Relaxed structures: TiSSe

Sheets with different numbers of (0001) layers were taken from layered TiSSe, stacked as in the bulk. Each sheet stands free in vacuum, and its atoms and in-plane lattice relaxed.

A sheet of TiSSe (P63mc), 1 layer, relaxed in PBE+D3(BJ) (VASP):
3
Lattice="3.3765 0 0 -1.6882 2.9241 0 0 0 16.1036" pbc="T T F"
Se 0 1.949 6.486
Ti 1.688 0.975 8.191
S 0 1.949 9.614

A sheet of TiSSe (P63mc), 2 layers, relaxed in PBE+D3(BJ) (VASP):
6
Lattice="3.374 0 0 -1.687 2.922 0 0 0 22.0968" pbc="T T F"
Se 0 1.948 6.427
Ti 1.687 0.974 8.13
S 0 1.948 9.551
Se 1.687 0.974 12.543
Ti 0 1.948 14.243
S 1.687 0.974 15.666

A sheet of TiSSe (P63mc), 4 layers, relaxed in PBE+D3(BJ) (VASP):
12
Lattice="3.3746 0 0 -1.6873 2.9225 0 0 0 34.0831" pbc="T T F"
Se 0 1.948 6.369
Ti 1.687 0.974 8.071
S 0 1.948 9.491
Se 1.687 0.974 12.455
Ti 0 1.948 14.15
S 1.687 0.974 15.568
Se 0 1.948 18.515
Ti 1.687 0.974 20.21
S 0 1.948 21.627
Se 1.687 0.974 24.588
Ti 0 1.948 26.285
S 1.687 0.974 27.708
